Relaxed structures: Si9C

Films of Si9C with (100) faces were cut to different thicknesses. Each has the bulk's composition, and bare surfaces. The in-plane lattice was held at the bulk's, and all atoms relaxed.

The (100) surface of Si9C (Imm2), 3.7 Å film, relaxed in PBEsol (VASP):
20
Lattice="5.2003 0 0 0 18.5709 0 0 0 14.8329" pbc="T T F"
Si 4.976 7.316 6.1
Si 4.976 11.255 6.1
Si 4.959 3.504 6.191
Si 4.959 15.067 6.191
Si 4.061 9.285 6.973
Si 4.109 5.412 7.22
Si 4.109 13.159 7.22
C 4.972 0 7.263
Si 4.192 1.636 7.415
Si 1.592 7.65 7.418
Si 1.592 10.921 7.418
Si 4.192 16.935 7.415
Si 1.508 3.873 7.613
C 2.371 9.285 7.57
Si 1.508 14.698 7.613
Si 1.46 0 7.86
Si 2.359 5.782 8.642
Si 2.359 12.789 8.642
Si 2.375 1.97 8.732
Si 2.375 16.601 8.732

The (100) surface of Si9C (Imm2), 5.5 Å film, relaxed in PBEsol (VASP):
30
Lattice="5.2003 0 0 0 18.5709 0 0 0 16.6658" pbc="T T F"
Si 0.257 3.26 6.027
Si 0.257 15.311 6.027
C 4.657 0 6.781
Si 3.981 1.66 6.913
Si 4.285 5.084 6.852
Si 4.285 13.487 6.852
Si 3.981 16.911 6.913
Si 5.133 7.259 7.098
Si 4.032 9.285 7.082
Si 5.133 11.312 7.098
Si 0.534 0 8.333
Si 2.095 1.814 8.333
Si 0.815 3.842 8.333
Si 2.535 5.402 8.333
Si 1.828 7.611 8.333
C 2.621 9.285 8.333
Si 1.828 10.96 8.333
Si 2.535 13.169 8.333
Si 0.815 14.729 8.333
Si 2.095 16.757 8.333
Si 5.133 7.259 9.568
Si 4.032 9.285 9.584
Si 5.133 11.312 9.568
Si 3.981 1.66 9.753
Si 4.285 5.084 9.813
Si 4.285 13.487 9.813
Si 3.981 16.911 9.753
C 4.657 0 9.885
Si 0.257 3.26 10.639
Si 0.257 15.311 10.639

The (100) surface of Si9C (Imm2), 7.3 Å film, relaxed in PBEsol (VASP):
40
Lattice="5.2003 0 0 0 18.5709 0 0 0 18.4986" pbc="T T F"
Si 0.159 3.471 5.994
Si 0.159 15.1 5.994
Si 0.006 7.537 6.364
Si 0.006 11.034 6.364
Si 4.142 1.651 6.912
Si 4.344 5.388 6.894
Si 4.344 13.183 6.894
Si 4.142 16.92 6.912
C 4.883 0 6.964
Si 3.912 9.285 7.234
Si 1.1 3.818 8.172
Si 1.1 14.753 8.172
Si 2.525 5.653 8.31
Si 1.372 7.715 8.301
Si 1.372 10.856 8.301
Si 2.525 12.918 8.31
Si 0.882 0 8.358
Si 2.379 1.831 8.356
C 2.471 9.285 8.446
Si 2.379 16.74 8.356
C 5.071 0 10.053
Si 4.979 7.455 10.143
Si 3.483 9.285 10.141
Si 4.979 11.116 10.143
Si 3.972 1.571 10.197
Si 5.125 3.632 10.189
Si 5.125 14.939 10.189
Si 3.972 17 10.197
Si 3.7 5.468 10.327
Si 3.7 13.103 10.327
Si 1.312 0 11.264
C 2.282 9.285 11.535
Si 1.743 3.898 11.604
Si 1.542 7.635 11.587
Si 1.542 10.936 11.587
Si 1.743 14.673 11.604
Si 2.606 1.749 12.135
Si 2.606 16.822 12.135
Si 2.76 5.814 12.505
Si 2.76 12.757 12.505
